Relaxed structures: La3Cu2Sn2

Films of La3Cu2Sn2 with (100) faces were cut to different thicknesses. Each has the bulk's composition, and bare surfaces. Indices refer to the conventional cell of the ordered crystal (Immm). The in-plane lattice was held at the bulk's, and all atoms relaxed.

La3Cu2Sn2 (Immm), spin-polarized, relaxed in PBEsol:
{"group": "Immm", "cell": {"a": 4.375, "b": 4.489, "c": 18.845}, "sites": [["Cu", "4i", 0, 0, 0.4365], ["La", "2a", 0, 0, 0], ["La", "4j", 0, 0.5, 0.1818], ["Sn", "4j", 0, 0.5, 0.3615]]}

The (100) surface of La3Cu2Sn2 (Immm), 4.4 Å film, spin-polarized, relaxed in r2SCAN:
14
Lattice="19.07 0 0 0 4.5391 0 0 0 15.1875" pbc="T T F"
La 5.652 0 6.109
La 13.418 0 6.109
La 9.535 2.27 6.114
Sn 2.644 0 7.292
Sn 16.426 0 7.292
Cu 8.277 0 7.591
Cu 10.793 0 7.591
Cu 1.258 2.27 7.596
Cu 17.812 2.27 7.596
Sn 6.891 2.27 7.895
Sn 12.179 2.27 7.895
La 0 0 9.074
La 3.883 2.27 9.078
La 15.187 2.27 9.078

The (100) surface of La3Cu2Sn2 (Immm), 4.4 Å film, spin-polarized, relaxed in PBEsol:
14
Lattice="18.845 0 0 0 4.4894 0 0 0 15.1875" pbc="T T F"
La 5.656 0 6.188
La 13.189 0 6.188
La 9.422 2.245 6.221
Sn 2.609 0 7.152
Sn 16.236 0 7.152
Cu 1.248 2.245 7.492
Cu 17.597 2.245 7.492
Cu 8.174 0 7.695
Cu 10.671 0 7.695
Sn 6.814 2.245 8.035
Sn 12.031 2.245 8.035
La 0 0 8.966
La 3.767 2.245 8.999
La 15.078 2.245 8.999

The (100) surface of La3Cu2Sn2 (Immm), 6.6 Å film, spin-polarized, relaxed in r2SCAN:
21
Lattice="19.07 0 0 0 4.5391 0 0 0 17.375" pbc="T T F"
Sn 2.586 0 6.456
La 5.939 0 6.477
La 13.131 0 6.477
Sn 16.484 0 6.456
Cu 1.235 2.27 6.638
Cu 17.835 2.27 6.638
La 9.535 2.27 6.849
La 0 0 8.688
Cu 8.319 0 8.688
Cu 10.751 0 8.688
La 3.4 2.27 8.688
Sn 6.762 2.27 8.688
Sn 12.308 2.27 8.688
La 15.67 2.27 8.688
La 9.535 2.27 10.526
Cu 1.235 2.27 10.737
Cu 17.835 2.27 10.737
Sn 2.586 0 10.919
La 5.939 0 10.898
La 13.131 0 10.898
Sn 16.484 0 10.919

The (100) surface of La3Cu2Sn2 (Immm), 6.6 Å film, spin-polarized, relaxed in PBEsol:
21
Lattice="18.845 0 0 0 4.4894 0 0 0 17.375" pbc="T T F"
Sn 2.529 0 6.456
Sn 16.316 0 6.456
La 5.792 0 6.557
La 13.053 0 6.557
Cu 1.214 2.245 6.673
Cu 17.631 2.245 6.673
La 9.422 2.245 6.999
La 0 0 8.688
Cu 8.183 0 8.688
Cu 10.662 0 8.688
La 3.356 2.245 8.688
Sn 6.598 2.245 8.688
Sn 12.247 2.245 8.688
La 15.489 2.245 8.688
La 9.422 2.245 10.376
Cu 1.214 2.245 10.702
Cu 17.631 2.245 10.702
La 5.792 0 10.818
La 13.053 0 10.818
Sn 2.529 0 10.919
Sn 16.316 0 10.919

The (100) surface of La3Cu2Sn2 (Immm), 8.8 Å film, spin-polarized, relaxed in r2SCAN:
28
Lattice="19.07 0 0 0 4.5391 0 0 0 19.5625" pbc="T T F"
La 5.663 0 6.201
La 13.407 0 6.201
La 9.535 2.27 6.5
Sn 2.475 0 6.856
Sn 16.595 0 6.856
Cu 1.224 2.27 7.179
Cu 17.846 2.27 7.179
Cu 8.311 0 8.104
Cu 10.759 0 8.104
Sn 6.751 2.27 8.155
Sn 12.319 2.27 8.155
La 3.453 2.27 9.037
La 15.617 2.27 9.037
La 0 0 9.123
La 9.535 2.27 10.439
La 6.082 0 10.526
La 12.988 0 10.526
Sn 2.784 0 11.407
Sn 16.286 0 11.407
Cu 1.224 2.27 11.458
Cu 17.846 2.27 11.458
Cu 8.311 0 12.383
Cu 10.759 0 12.383
Sn 7.06 2.27 12.706
Sn 12.01 2.27 12.706
La 0 0 13.062
La 3.872 2.27 13.362
La 15.198 2.27 13.362

The (100) surface of La3Cu2Sn2 (Immm), 8.8 Å film, spin-polarized, relaxed in PBEsol:
28
Lattice="18.845 0 0 0 4.4894 0 0 0 19.5625" pbc="T T F"
La 5.517 0 6.212
La 13.328 0 6.212
La 9.422 2.245 6.408
Sn 2.48 0 7.142
Sn 16.365 0 7.142
Cu 1.223 2.245 7.518
Cu 17.622 2.245 7.518
Cu 8.198 0 8.008
Cu 10.647 0 8.008
Sn 6.68 2.245 8.04
Sn 12.165 2.245 8.04
La 3.532 2.245 9.219
La 15.313 2.245 9.219
La 0 0 9.374
La 9.422 2.245 10.188
La 5.89 0 10.343
La 12.955 0 10.343
Sn 2.743 0 11.522
Sn 16.102 0 11.522
Cu 1.225 2.245 11.555
Cu 17.62 2.245 11.555
Cu 8.199 0 12.045
Cu 10.646 0 12.045
Sn 6.942 2.245 12.421
Sn 11.903 2.245 12.421
La 0 0 13.154
La 3.905 2.245 13.35
La 14.94 2.245 13.35

The (100) surface of La3Cu2Sn2 (Immm), 10.9 Å film, spin-polarized, relaxed in r2SCAN:
35
Lattice="19.07 0 0 0 4.5391 0 0 0 21.75" pbc="T T F"
Sn 2.548 0 6.393
La 5.928 0 6.369
La 13.142 0 6.369
Sn 16.522 0 6.393
Cu 1.224 2.27 6.678
Cu 17.846 2.27 6.678
La 9.535 2.27 6.901
Cu 8.318 0 8.575
Cu 10.752 0 8.575
La 3.417 2.27 8.629
Sn 6.767 2.27 8.569
Sn 12.303 2.27 8.569
La 15.653 2.27 8.629
La 0 0 8.73
Sn 2.697 0 10.875
La 6.086 0 10.875
La 12.984 0 10.875
Sn 16.373 0 10.875
Cu 1.191 2.27 10.875
La 9.535 2.27 10.875
Cu 17.879 2.27 10.875
La 0 0 13.02
La 3.417 2.27 13.121
La 15.653 2.27 13.121
Cu 8.318 0 13.175
Cu 10.752 0 13.175
Sn 6.767 2.27 13.181
Sn 12.303 2.27 13.181
La 9.535 2.27 14.849
Cu 1.224 2.27 15.072
Cu 17.846 2.27 15.072
Sn 2.548 0 15.358
La 5.928 0 15.381
La 13.142 0 15.381
Sn 16.522 0 15.358

The (100) surface of La3Cu2Sn2 (Immm), 10.9 Å film, spin-polarized, relaxed in PBEsol:
35
Lattice="18.845 0 0 0 4.4894 0 0 0 21.75" pbc="T T F"
Sn 2.513 0 6.444
Sn 16.332 0 6.444
La 5.813 0 6.495
La 13.032 0 6.495
Cu 1.203 2.245 6.728
Cu 17.642 2.245 6.728
La 9.422 2.245 7.049
Sn 6.645 2.245 8.612
Sn 12.2 2.245 8.612
Cu 8.206 0 8.662
Cu 10.639 0 8.662
La 3.369 2.245 8.656
La 15.476 2.245 8.656
La 0 0 8.763
Sn 2.677 0 10.875
La 5.993 0 10.875
La 12.852 0 10.875
Sn 16.168 0 10.875
Cu 1.187 2.245 10.875
La 9.422 2.245 10.875
Cu 17.658 2.245 10.875
La 0 0 12.987
Cu 8.206 0 13.088
Cu 10.639 0 13.088
La 3.369 2.245 13.094
Sn 6.645 2.245 13.138
Sn 12.2 2.245 13.138
La 15.476 2.245 13.094
La 9.422 2.245 14.701
Cu 1.203 2.245 15.022
Cu 17.642 2.245 15.022
Sn 2.513 0 15.306
La 5.813 0 15.255
La 13.032 0 15.255
Sn 16.332 0 15.306
